Relaxed structures: GaAlNP

A uniaxial stress strained GaAlNP along [100]. Positive strain is tensile. Indices refer to the conventional cell of the ordered crystal (Pmm2). On the tetragonal axes of the simpler crystal in which Al and Ga aren't told apart, [100] is of the type <100>. The atoms and the rest of the lattice relaxed, so that the only stress is the imposed one.

GaAlNP (Pmm2), -1% uniaxial strain along [100], relaxed in PBE (VASP):
{"group": "Pmm2", "cell": {"a": 3.475, "b": 3.572, "c": 4.976}, "sites": [["Al", "1d", 0.5, 0.5, 0.4482], ["Ga", "1a", 0, 0, 0.0438], ["N", "1b", 0, 0.5, 0.2631], ["P", "1c", 0.5, 0, 0.7449]]}

GaAlNP (Pmm2), -0.5% uniaxial strain along [100], relaxed in PBE (VASP):
{"group": "Pmm2", "cell": {"a": 3.492, "b": 3.573, "c": 4.962}, "sites": [["Al", "1d", 0.5, 0.5, 0.4476], ["Ga", "1a", 0, 0, 0.0435], ["N", "1b", 0, 0.5, 0.2636], ["P", "1c", 0.5, 0, 0.7453]]}

GaAlNP (Pmm2), +0.5% uniaxial strain along [100], relaxed in PBE (VASP):
{"group": "Pmm2", "cell": {"a": 3.527, "b": 3.573, "c": 4.934}, "sites": [["Al", "1d", 0.5, 0.5, 0.4466], ["Ga", "1a", 0, 0, 0.043], ["N", "1b", 0, 0.5, 0.2644], ["P", "1c", 0.5, 0, 0.746]]}

GaAlNP (Pmm2), +1% uniaxial strain along [100], relaxed in PBE (VASP):
{"group": "Pmm2", "cell": {"a": 3.545, "b": 3.573, "c": 4.92}, "sites": [["Al", "1d", 0.5, 0.5, 0.446], ["Ga", "1a", 0, 0, 0.0428], ["N", "1b", 0, 0.5, 0.2647], ["P", "1c", 0.5, 0, 0.7464]]}

GaAlNP (Pmm2), +1% uniaxial strain along [100], other dimensions held, relaxed in PBE (VASP):
{"group": "Pmm2", "cell": {"a": 3.545, "b": 3.573, "c": 4.948}, "sites": [["Al", "1d", 0.5, 0.5, 0.4465], ["Ga", "1a", 0, 0, 0.0424], ["N", "1b", 0, 0.5, 0.2646], ["P", "1c", 0.5, 0, 0.7465]]}
